Relaxed structures: InFeO3

Shear strain was applied to InFeO3 between [0001] and [11-20]. The strain is the decrease of the right angle between them, in hundredths of a radian. Only the atoms relaxed in the strained cells.

InFeO3 (P63/mmc), +1.8% shear strain between [0001] and [11-20], spin-polarized, relaxed in LDA (VASP):
{"group": "C2/c", "cell": {"a": 3.26, "b": 5.645, "c": 11.767, "beta": 91.03}, "sites": [["Fe", "4e", 0, 0.3334, 0.25], ["In", "4a", 0, 0, 0], ["O", "4e", 0, 0.0001, 0.25], ["O", "8f", 0.0023, 0.3333, 0.0894]]}

InFeO3 (P63/mmc), +3.6% shear strain between [0001] and [11-20], spin-polarized, relaxed in LDA (VASP):
{"group": "C2/c", "cell": {"a": 3.26, "b": 5.645, "c": 11.768, "beta": 92.06}, "sites": [["Fe", "4e", 0, 0.3335, 0.25], ["In", "4a", 0, 0, 0], ["O", "4e", 0, 0.0004, 0.25], ["O", "8f", 0.0047, 0.3333, 0.0894]]}

InFeO3 (P63/mmc), +5.4% shear strain between [0001] and [11-20], spin-polarized, relaxed in LDA (VASP):
{"group": "C2/c", "cell": {"a": 3.261, "b": 5.645, "c": 11.771, "beta": 93.09}, "sites": [["Fe", "4e", 0, 0.3337, 0.25], ["In", "4a", 0, 0, 0], ["O", "4e", 0, 0.0009, 0.25], ["O", "8f", 0.007, 0.3332, 0.0894]]}
